Relaxed structures: TaWS2Se2

In TaWS2Se2, every Ta atom was replaced by V or Nb. Each began in the structure of TaWS2Se2, and the atoms and the lattice relaxed within its symmetry.

TaWS2Se2 (P3m1), relaxed in LDA (VASP):
{"group": "P3m1", "cell": {"a": 3.265, "c": 12.334}, "sites": [["S", "1b", "1/3", "2/3", 0.1246], ["S", "1c", "2/3", "1/3", 0.619], ["Se", "1b", "1/3", "2/3", 0.3825], ["Se", "1c", "2/3", "1/3", 0.8841], ["Ta", "1b", "1/3", "2/3", 0.7437], ["W", "1c", "2/3", "1/3", 0.2461]]}

VWS2Se2 (P3m1), spin-polarized, relaxed in LDA (VASP) (doubtful):
{"group": "P3m1", "cell": {"a": 3.185, "c": 12.115}, "sites": [["S", "1b", "1/3", "2/3", 0.1202], ["S", "1c", "2/3", "1/3", 0.6271], ["Se", "1b", "1/3", "2/3", 0.3877], ["Se", "1c", "2/3", "1/3", 0.8766], ["V", "1b", "1/3", "2/3", 0.7423], ["W", "1c", "2/3", "1/3", 0.2463]]}

NbWS2Se2 (P3m1), relaxed in LDA (VASP):
{"group": "P3m1", "cell": {"a": 3.263, "c": 12.281}, "sites": [["Nb", "1b", "1/3", "2/3", 0.7434], ["S", "1b", "1/3", "2/3", 0.1241], ["S", "1c", "2/3", "1/3", 0.6183], ["Se", "1b", "1/3", "2/3", 0.3832], ["Se", "1c", "2/3", "1/3", 0.8849], ["W", "1c", "2/3", "1/3", 0.2461]]}

VWS2Se2 (P3m1), held on the lattice of TaWS2Se2, spin-polarized, relaxed in LDA (VASP):
{"group": "P3m1", "cell": {"a": 3.265, "c": 12.337}, "sites": [["S", "1b", "1/3", "2/3", 0.1252], ["S", "1c", "2/3", "1/3", 0.6307], ["Se", "1b", "1/3", "2/3", 0.3833], ["Se", "1c", "2/3", "1/3", 0.8726], ["V", "1b", "1/3", "2/3", 0.7416], ["W", "1c", "2/3", "1/3", 0.2467]]}
